Ti6AlInC2 (Pmma)

This crystal was modelled from Ti3AlC (Pm-3m) by making a 2 + 2 superlattice of Al and In (110) planes (on the ordered crystal's own axes).

GPAW relaxed the cell in PBEsol, with GPAW's PBE PAW data sets, plane waves to 550 eV, Gaussian smearing of 0.1 eV. A copy was also relaxed with the machine-learned potential PET-OMAD-S.

Computing times, on virtual CPUs of a shared server
Method | k-points | One run
PBEsol (GPAW) | 7×5×3 | 3 min on 8 CPUs
r2SCAN (VASP) | 7×5×3 | not given
PET-OMAD-S | n/a | under 1 s on 1 CPU
One run is the wall time to compute the 20-atom cell from scratch, at fixed geometry with those k-points, plus any analysis of its bands, orbitals and charges, which differs between methods.

The density of states is a broadened average over interpolated bands, and can be 20% or more from the value at the Fermi level itself. The formation energy's elemental references include diamond-cubic C.

Orthorhombic, Pmma (No. 51), with a = 5.894 Å, b = 4.170 Å, c = 11.802 Å
C 2f (1/4, 1/2, 0.6249), 2f (1/4, 1/2, 0.1250)
In 2e (1/4, 0, 0.3742)
Al 2e (3/4, 0, 0.1247)
Ti 2e (1/4, 0, 0.6303), 2e (1/4, 0, 0.1201), 2d (0, 1/2, 1/2), 2b (0, 1/2, 0), 4j (0.506, 1/2, 0.2460)

Property | Method and value
Formation energy (eV/atom) | PBEsol gives −0.634, PET-OMAD-S gives −0.637
Volume per atom (Å³) | PBEsol gives 14.50, PET-OMAD-S gives 14.50
Bulk modulus (GPa) | PET-OMAD-S gives 147
Density of states within 0.4 eV of E_F (states/eV per atom) | PBEsol gives 0.67

It has no band gap in PBEsol, and the states at the Fermi level are mainly Ti d.

At 0 K, PET-OMAD-S finds no imaginary vibration in a supercell of 80 atoms.